Computed properties of Ta9SnPb2 (C2/m)

Ta9SnPb2 was built from Ta3Sn (P4/mmm) by replacing 66.7% of the Sn by Pb in an ordered pattern.

Structure relaxed by PBEsol in a DFT program. Relaxed separately: the hybrid HSE06 and r2SCAN.

Computing times, on virtual CPUs of a shared AMD EPYC server
Method | k-points | One run
PBEsol | 8×8×6 | 2.1 min on 1 CPU
r2SCAN | 8×8×6 | 74 s on 2 CPUs
HSE06 | 8×8×6 | 1.8 min on 16 CPUs
One run is the wall time to compute the 12-atom cell from scratch, at fixed geometry with those k-points, plus any analysis of its bands, orbitals and charges, which differs between methods.

HSE06 tends to make a metal's bands too wide and its moments too large, so a GGA is often nearer to measurement. The density of states is a broadened average over interpolated bands, and can be 20% or more from the value at the Fermi level itself. The k-mesh alone changes the proportions of a cell here by 3.0%, so axial ratios and single lattice constants are uncertain by about that much.

The crystal is monoclinic (C2/m). Its primitive cell in POSCAR format:
Ta9SnPb2
1.0
-4.4597 0.1028 -3.7415
-0.1028 4.4597 -3.7415
4.5517 -4.5517 -3.7287
Pb Sn Ta
2 1 9
Direct
0.489 0.489 0.0077
0.8444 0.8444 0.3257
0.1667 0.1667 0.6667
0.9876 0.9876 0.9952
0.3457 0.3457 0.3381
0.6667 0.6667 0.6667
0.6667 0.1667 0.6667
0.988 0.4811 0.9951
0.3454 0.8522 0.3383
0.4811 0.988 0.9951
0.8522 0.3454 0.3383
0.1667 0.6667 0.6667

Property | Method and value
Formation energy (eV/atom) | PBEsol gives 0.179, HSE06 gives 0.108, r2SCAN gives 0.164
Volume per atom (Å³) | PBEsol gives 18.54, HSE06 gives 18.86, r2SCAN gives 18.89
Bulk modulus (GPa) | r2SCAN gives 181
Density of states within 0.4 eV of E_F (states/eV per atom) | PBEsol gives 0.65, HSE06 gives 0.50, r2SCAN gives 0.63

It has no band gap in PBEsol, and the states at the Fermi level are mainly Ta d. It has none in HSE06 either. The machine-learned potential SevenNet-0 has no result, as it relaxes the crystal to another structure.

At 0 K, PBEsol finds no imaginary vibration at the zone centre. In PBEsol it is unstable against its elements.